Relaxed structures: Al2NAs

In Al2NAs, a fraction x of the Al atoms was replaced by In. Every composition used one cell of 8 atoms with 4 of these sites, and the atoms and the lattice relaxed.

AlInNAs (P3m1), relaxed in PBE (VASP):
{"group": "P3m1", "cell": {"a": 3.805, "c": 6.187}, "sites": [["Al", "1a", 0, 0, 0.0496], ["As", "1b", "1/3", "2/3", 0.8877], ["In", "1b", "1/3", "2/3", 0.4585], ["N", "1a", 0, 0, 0.3541]]}

AlIn3N2As2 (P3m1), unstable to distortion according to a learned potential, relaxed in PBE (VASP):
{"group": "P3m1", "cell": {"a": 3.795, "c": 13.224}, "sites": [["Al", "1a", 0, 0, 0.231], ["As", "1a", 0, 0, 0.419], ["As", "1a", 0, 0, 0.9339], ["In", "1a", 0, 0, 0.7291], ["In", "1c", "2/3", "1/3", 0.034], ["In", "1c", "2/3", "1/3", 0.5186], ["N", "1c", "2/3", "1/3", 0.2007], ["N", "1c", "2/3", "1/3", 0.6837]]}

In2NAs (P3m1), relaxed in PBE (VASP):
{"group": "P3m1", "cell": {"a": 3.93, "c": 6.66}, "sites": [["As", "1b", "1/3", "2/3", 0.865], ["In", "1a", 0, 0, 0.0482], ["In", "1b", "1/3", "2/3", 0.4601], ["N", "1a", 0, 0, 0.3767]]}
